Relaxed structures: SnPtS2Se2

One point defect at a time was put into SnPtS2Se2: Sn-on-Se antisite (next to 3 Pt); O interstitial. The perfect cell has 24 atoms. Its lattice was held, and the atoms relaxed.

SnPtS2Se2 (P3m1), relaxed in r2SCAN+D3(BJ):
{"group": "P3m1", "cell": {"a": 3.683, "c": 11.374}, "sites": [["Pt", "1a", 0, 0, 0.4963], ["S", "1c", "2/3", "1/3", 0.3925], ["S", "1c", "2/3", "1/3", 0.867], ["Se", "1b", "1/3", "2/3", 0.1375], ["Se", "1b", "1/3", "2/3", 0.6104], ["Sn", "1a", 0, 0, 0.9963]]}

SnPtS2Se2 (P3m1), relaxed in r2SCAN+D3(BJ)-ATM:
{"group": "P3m1", "cell": {"a": 3.685, "c": 11.511}, "sites": [["Pt", "1a", 0, 0, 0.5038], ["S", "1c", "2/3", "1/3", 0.1314], ["S", "1c", "2/3", "1/3", 0.6063], ["Se", "1b", "1/3", "2/3", 0.3909], ["Se", "1b", "1/3", "2/3", 0.864], ["Sn", "1a", 0, 0, 0.0036]]}

A neutral Sn-on-Se antisite (next to 3 Pt) in SnPtS2Se2 (P3m1), 24-atom cell, relaxed in r2SCAN+D3(BJ):
{"group": "P3m1", "cell": {"a": 7.365, "c": 11.374}, "sites": [["Pt", "1b", "1/3", "2/3", 0.5066], ["Pt", "3d", 0.3408, 0.1704, 0.5063], ["S", "1c", "2/3", "1/3", 0.3766], ["S", "1c", "2/3", "1/3", 0.8603], ["S", "3d", 0.1617, 0.3234, 0.8544], ["S", "3d", 0.1644, 0.3287, 0.4058], ["Se", "1a", 0, 0, 0.1309], ["Se", "3d", 0.0038, 0.5019, 0.129], ["Se", "3d", 0.5015, 0.0029, 0.6177], ["Sn", "1a", 0, 0, 0.6335], ["Sn", "1b", "1/3", "2/3", 0.9837], ["Sn", "3d", 0.3334, 0.1667, 0.9896]]}

A neutral Sn-on-Se antisite (next to 3 Pt) in SnPtS2Se2 (P3m1), 24-atom cell, relaxed in PBE+D3(BJ):
{"group": "P3m1", "cell": {"a": 7.42, "c": 10.753}, "sites": [["Pt", "1b", "1/3", "2/3", 0.5016], ["Pt", "3d", 0.3382, 0.1691, 0.5012], ["S", "1c", "2/3", "1/3", 0.3675], ["S", "1c", "2/3", "1/3", 0.8549], ["S", "3d", 0.1599, 0.3198, 0.8469], ["S", "3d", 0.1642, 0.3285, 0.3971], ["Se", "1a", 0, 0, 0.1438], ["Se", "3d", 0.0047, 0.5024, 0.1427], ["Se", "3d", 0.5016, 0.0031, 0.6185], ["Sn", "1a", 0, 0, 0.6455], ["Sn", "1b", "1/3", "2/3", 0.9867], ["Sn", "3d", 0.3338, 0.1669, 0.9937]]}

A neutral Sn-on-Se antisite (next to 3 Pt) in SnPtS2Se2 (P3m1), 24-atom cell, relaxed in r2SCAN+D3(BJ)-ATM:
{"group": "P3m1", "cell": {"a": 7.37, "c": 11.511}, "sites": [["Pt", "1b", "1/3", "2/3", 0.5076], ["Pt", "3d", 0.3413, 0.1706, 0.5071], ["S", "1c", "2/3", "1/3", 0.3785], ["S", "1c", "2/3", "1/3", 0.861], ["S", "3d", 0.1621, 0.3241, 0.8556], ["S", "3d", 0.1645, 0.3289, 0.4079], ["Se", "1a", 0, 0, 0.1285], ["Se", "3d", 0.0036, 0.5018, 0.1267], ["Se", "3d", 0.5016, 0.0031, 0.6172], ["Sn", "1a", 0, 0, 0.6315], ["Sn", "1b", "1/3", "2/3", 0.9832], ["Sn", "3d", 0.3334, 0.1667, 0.9888]]}

A neutral O interstitial in SnPtS2Se2 (P3m1), 24-atom cell, relaxed in r2SCAN+D3(BJ):
25
Lattice="7.3653 0 0 -3.6827 6.3786 0 0 0 11.3741" pbc="T T T"
Se -1.788 5.346 1.546
Se 0.012 2.133 1.587
Se 3.718 2.131 1.57
Se 1.863 5.344 1.57
O 2.7 3.685 4.162
S 4.027 4.451 4.405
S 1.693 0.972 4.591
S 5.426 1.006 4.587
S -0.153 4.169 4.591
Pt 1.581 3.039 5.767
Pt 5.415 3.152 5.787
Pt -0.11 6.315 5.754
Pt 3.596 6.303 5.787
Se 3.53 2.089 7.018
Se 1.733 5.201 7.018
Se -1.922 5.269 7.102
Se -0.153 2.038 7.19
S 1.847 1.086 9.875
S 5.534 1.069 9.861
S 0.022 4.245 9.875
S 3.691 4.257 9.882
Sn 0.021 0.014 11.34
Sn 3.708 0.014 11.314
Sn -1.819 3.2 11.34
Sn 1.862 3.201 11.371

A neutral O interstitial in SnPtS2Se2 (P3m1), 24-atom cell, relaxed in PBE+D3(BJ):
25
Lattice="7.4196 0 0 -3.7098 6.4256 0 0 0 10.7533" pbc="T T T"
Se 3.739 2.12 1.543
Se -1.792 5.391 1.517
Se 1.851 5.391 1.543
Se -0.006 2.138 1.583
O 2.732 3.719 3.885
S 4.072 4.493 4.137
S 1.726 0.989 4.322
S 5.479 1.022 4.315
S -0.135 4.213 4.322
Pt 1.607 3.069 5.494
Pt 5.47 3.182 5.504
Pt -0.095 6.371 5.472
Pt 3.636 6.36 5.504
Se 3.574 2.112 6.731
Se 1.761 5.251 6.731
Se -1.919 5.317 6.815
Se -0.149 2.056 6.891
S 1.827 1.093 9.207
S 5.559 1.067 9.188
S 0.005 4.248 9.207
S 3.697 4.276 9.226
Sn 3.718 0.005 10.63
Sn 0.003 0.007 10.693
Sn -1.847 3.212 10.693
Sn 1.861 3.216 10.741

A neutral O interstitial in SnPtS2Se2 (P3m1), 24-atom cell, relaxed in r2SCAN+D3(BJ)-ATM:
25
Lattice="7.3703 0 0 -3.6852 6.3829 0 0 0 11.5111" pbc="T T T"
Se 0.014 2.136 1.587
Se 3.72 2.136 1.573
Se -1.793 5.348 1.551
Se 1.867 5.345 1.573
O 2.703 3.688 4.226
S 4.029 4.454 4.471
S 1.692 0.972 4.659
S 5.428 1.006 4.655
S -0.155 4.171 4.659
Pt 1.582 3.041 5.832
Pt -0.112 6.318 5.822
Pt 5.418 3.153 5.855
Pt 3.597 6.307 5.855
Se 3.53 2.09 7.086
Se 1.732 5.203 7.086
Se -1.926 5.271 7.17
Se -0.152 2.04 7.259
S 1.852 1.086 10.012
S 5.54 1.071 9.999
S 0.024 4.252 10.012
S 3.697 4.262 10.017
Sn 0.022 0.015 11.477
Sn 3.711 0.015 11.457
Sn -1.819 3.203 11.477
Sn 1.865 3.204 11.505
